Relaxed structures: CsNpAgS3

One point defect at a time was put into CsNpAgS3: S vacancy (3-fold site); Ag vacancy; Cs vacancy. The perfect cell has 36 atoms. In each cell the atoms and the lattice relaxed.

CsNpAgS3 (Cmcm), spin-polarized, relaxed in PBEsol:
{"group": "Cmcm", "cell": {"a": 4.051, "b": 15.093, "c": 10.253}, "sites": [["Ag", "4c", 0, 0.4565, 0.25], ["Cs", "4c", 0, 0.2597, 0.75], ["Np", "4a", 0, 0, 0], ["S", "4c", 0, 0.0548, 0.25], ["S", "8f", 0, 0.3853, 0.0361]]}

CsNpAgS3 (Cmcm), spin-polarized, relaxed in r2SCAN:
{"group": "Cmcm", "cell": {"a": 4.131, "b": 15.378, "c": 10.534}, "sites": [["Ag", "4c", 0, 0.4557, 0.25], ["Cs", "4c", 0, 0.2599, 0.75], ["Np", "4a", 0, 0, 0], ["S", "4c", 0, 0.0531, 0.25], ["S", "8f", 0, 0.3855, 0.0384]]}

A neutral Ag vacancy in CsNpAgS3 (Cmcm), 36-atom cell, spin-polarized, relaxed in PBEsol:
{"group": "Amm2", "cell": {"a": 10.214, "b": 12.104, "c": 15.005}, "sites": [["Ag", "2b", 0.5, 0, 0.2104], ["Ag", "4d", 0, 0.1683, 0.6244], ["Ag", "4e", 0.5, 0.1674, 0.7111], ["Cs", "2a", 0, 0, 0.4051], ["Cs", "2b", 0.5, 0, 0.9289], ["Cs", "4d", 0, 0.1657, 0.9096], ["Cs", "4e", 0.5, 0.1667, 0.426], ["Np", "4c", 0.2498, 0, 0.667], ["Np", "8f", 0.2475, 0.1645, 0.1653], ["S", "2a", 0, 0, 0.722], ["S", "2b", 0.5, 0, 0.6122], ["S", "4c", 0.2072, 0, 0.0557], ["S", "4c", 0.2851, 0, 0.2816], ["S", "4d", 0, 0.1604, 0.2155], ["S", "4e", 0.5, 0.1667, 0.1118], ["S", "8f", 0.2142, 0.166, 0.5516], ["S", "8f", 0.2846, 0.1681, 0.7812]]}

A neutral Ag vacancy in CsNpAgS3 (Cmcm), 36-atom cell, spin-polarized, relaxed in r2SCAN:
{"group": "Amm2", "cell": {"a": 10.494, "b": 12.354, "c": 15.262}, "sites": [["Ag", "2b", 0.5, 0, 0.2123], ["Ag", "4d", 0, 0.1674, 0.6228], ["Ag", "4e", 0.5, 0.1674, 0.7123], ["Cs", "2a", 0, 0, 0.4037], ["Cs", "2b", 0.5, 0, 0.929], ["Cs", "4d", 0, 0.1652, 0.9095], ["Cs", "4e", 0.5, 0.1672, 0.4266], ["Np", "4c", 0.2499, 0, 0.6671], ["Np", "8f", 0.2469, 0.1642, 0.1651], ["S", "2a", 0, 0, 0.7203], ["S", "2b", 0.5, 0, 0.6142], ["S", "4c", 0.2064, 0, 0.0559], ["S", "4c", 0.287, 0, 0.2812], ["S", "4d", 0, 0.1624, 0.2137], ["S", "4e", 0.5, 0.1664, 0.1143], ["S", "8f", 0.2118, 0.166, 0.5517], ["S", "8f", 0.2867, 0.168, 0.7809]]}

A neutral Cs vacancy in CsNpAgS3 (Cmcm), 36-atom cell, spin-polarized, relaxed in PBEsol (doubtful: the result may have an error that comes from the set-up or the analysis):
{"group": "Amm2", "cell": {"a": 10.234, "b": 12.066, "c": 15.246}, "sites": [["Ag", "2a", 0, 0, 0.7832], ["Ag", "2b", 0.5, 0, 0.8774], ["Ag", "4d", 0, 0.1653, 0.2884], ["Ag", "4e", 0.5, 0.1675, 0.3784], ["Cs", "2b", 0.5, 0, 0.5933], ["Cs", "4d", 0, 0.1869, 0.5725], ["Cs", "4e", 0.5, 0.1651, 0.0939], ["Np", "4c", 0.2495, 0, 0.3346], ["Np", "8f", 0.2496, 0.166, 0.8332], ["S", "2a", 0, 0, 0.3887], ["S", "2b", 0.5, 0, 0.2808], ["S", "4c", 0.2169, 0, 0.7184], ["S", "4c", 0.2852, 0, 0.946], ["S", "4d", 0, 0.1645, 0.8834], ["S", "4e", 0.5, 0.1668, 0.779], ["S", "8f", 0.2172, 0.1667, 0.2223], ["S", "8f", 0.2856, 0.1678, 0.4479]]}
